Relaxed structures: WC

In WC, every C atom was replaced by N or Si. Each began in the structure of WC, and the atoms and the lattice relaxed within its symmetry.

WN (P-6m2), relaxed in PBE (ABINIT):
{"group": "P-6m2", "cell": {"a": 2.866, "c": 2.909}, "sites": [["N", "1f", "2/3", "1/3", 0.5], ["W", "1a", 0, 0, 0]]}

WSi (P-6m2), relaxed in PBE (ABINIT):
{"group": "P-6m2", "cell": {"a": 3.144, "c": 3.515}, "sites": [["Si", "1f", "2/3", "1/3", 0.5], ["W", "1a", 0, 0, 0]]}

WN (P-6m2), held on the lattice of WC, relaxed in PBE (ABINIT):
{"group": "P-6m2", "cell": {"a": 2.923, "c": 2.848}, "sites": [["N", "1f", "2/3", "1/3", 0.5], ["W", "1a", 0, 0, 0]]}
